La2Ni2GaAs (P-6m2)

La2Ni2GaAs was modelled from La2Ni2GeAs (P-6m2) by replacing Ge by Ga.

We optimised the atoms and lattice with plane-wave r2SCAN in our DFT code, keeping the symmetry. For comparison we relaxed it with the hybrid HSE06 (our DFT code).

Computing times, on virtual CPUs of a shared AMD EPYC server
Method | k-points | One run
r2SCAN (our DFT code) | 11×11×5 | 56 s on 1 CPU
HSEsol (our DFT code) | 9×9×4 | 68 s on 6 CPUs
HSE06 (our DFT code) | 9×9×4 | 61 s on 6 CPUs
PBEsol+DMFT (w2dynamics) | 12×12×6 | not given
One run is the wall time to compute the 6-atom cell from scratch, at fixed geometry with those k-points, plus any analysis of its bands, orbitals and charges, which differs between methods. DMFT's k-points and times are for primitive cells, which can have fewer atoms, and one run covers its bands and all the iterations of its loop.

The properties listed below are for a state with no moment on Ni. The plasma energy is the unscreened one, from the bands' slopes on the Fermi surface, which was sampled on a fine grid of its own, and not on the k-mesh. It is not the plasmon's energy, which is shifted by transitions between bands. Among metals that have been measured, Drude fits to optical data mostly come within 10% of such values for simple and noble metals. They are up to about 40% lower for transition metals and their compounds, and lower still for strongly correlated ones. The mean over directions is a root mean square, and can be far from the value in any one direction: here the values in the basal plane and along c differ by a factor of up to 1.8. The resistivity is only the part that phonons cause in a perfect, ordered crystal, by the Boltzmann equation with harmonic phonons and no thermal expansion. In tests, half of 74 compounds measured 1.1 to 2 times r2SCAN's value, or 1.2 to 2.1 times PBEsol's, in part from their defects. A quarter measured more, carbides often several times as much, and a few about a third less than was computed. With a mean free path under about 3 nm a real metal's resistivity begins to saturate. That is left out, and may be why PBEsol puts titanium's and vanadium's about 25% high. Vanadium's is 60% high in r2SCAN, which makes its coupling too strong. The mean over directions is the inverse of the mean conductivity, and is near a polycrystal's value. HSE06 tends to make a metal's bands too wide and its moments too large, so a GGA is often nearer to measurement.

data_La2Ni2GaAs
_symmetry_space_group_name_H-M 'P-6m2'
_symmetry_Int_Tables_number 187
_cell_length_a 4.15
_cell_length_b 4.15
_cell_length_c 8.501
_cell_angle_alpha 90
_cell_angle_beta 90
_cell_angle_gamma 120
loop_
_atom_site_label
_atom_site_fract_x
_atom_site_fract_y
_atom_site_fract_z
Ni1 0.3333 0.6667 0
Ni2 0.6667 0.3333 0.5
Ga1 0.3333 0.6667 0.5
As1 0.6667 0.3333 0
La1 0 0 0.2436

Property | r2SCAN | HSE06
Formation energy (eV/atom) | −0.843 | −0.867
Volume per atom (Å³) | 21.13 | 21.09
Resistivity from phonons at 300 K (mean over directions), in μΩ cm | 74.6 | n/a
Drude plasma energy (mean over directions), in eV | 3.29 | n/a

It has no band gap in r2SCAN. It has none in HSEsol or HSE06 either. LDA in the program GPAW has no result, as it didn't converge within the allowed steps. MS2 in the program GPAW has no result, as it didn't converge within the allowed steps. Dynamical mean-field theory (PBEsol+DMFT in w2dynamics; U = 8.5 eV and J = 0.93 eV on Ni d; a static U of 2 eV on As p; no 4f states) describes the paramagnet at 600 K. Such results depend on U and J, and some true Mott insulators stay metals. The paramagnet is a Fermi liquid. It has a mass enhancement of 1.2 and no large unscreened d moment.

At 0 K, r2SCAN finds no imaginary vibration in a supercell of 192 atoms.